Computed properties of CoSb6Se2 (P-62m)

This crystal was derived from CoAs6Te2 (P-62m; itself made from Sc6FeTe2 by substitution) by replacing As by Sb, then replacing Te by Se.

VASP relaxed the cell in LDA, with PBE PAW potentials (Co, Se, Sb), a 450 eV cutoff, Gaussian smearing of 0.1 eV. A copy was also relaxed with the machine-learned potential PET-OMat-S and r2SCAN (our DFT code).

Computing times, on virtual CPUs of a shared Intel Xeon (Granite Rapids) server
Method | k-points | One run
LDA (VASP) | 4×4×8 | not given
r2SCAN (our DFT code) | 4×4×8 | 81 s on 1 CPU
PET-OMat-S | n/a | under 1 s on 1 CPU
One run is the wall time to compute the 9-atom cell from scratch, at fixed geometry with those k-points, plus any analysis of its bands, orbitals and charges, which differs between methods.

A machine-learned potential finds that this structure, once disturbed, distorts and gains at least 147 meV per atom. The density of states is a broadened average over interpolated bands, and can be 20% or more from the value at the Fermi level itself. The properties listed below are for a state with no moment on Co.

The crystal is hexagonal (P-62m). Its primitive cell in extended XYZ format, in Å:
9
Lattice="7.9876 0 0 -3.9938 6.9175 0 0 0 3.7697" pbc="T T T"
Co 0 0 0
Sb 1.877 0 1.885
Sb 3.055 5.292 1.885
Sb -0.939 1.626 1.885
Sb 5.12 0 0
Sb 1.434 2.484 0
Sb -2.56 4.434 0
Se 0 4.612 1.885
Se 3.994 2.306 1.885

Method | Formation energy (eV/atom) | Volume per atom (Å³) | Density of states at E_F (states/eV per atom) | Highest phonon at Γ (cm⁻¹)
LDA | 0.120 | 23.14 | 0.69 | n/a
PET-OMat-S | 0.161 | 24.89 | n/a | 157
r2SCAN | 0.284 | 25.10 | 0.57 | n/a

It has no band gap in LDA, and the states at the Fermi level are mainly Co d, Sb p and Se p.

At 0 K, LDA in our DFT code finds it unstable, with imaginary vibration at the zone centre (down to 100i cm⁻¹). In LDA it is unstable against its elements.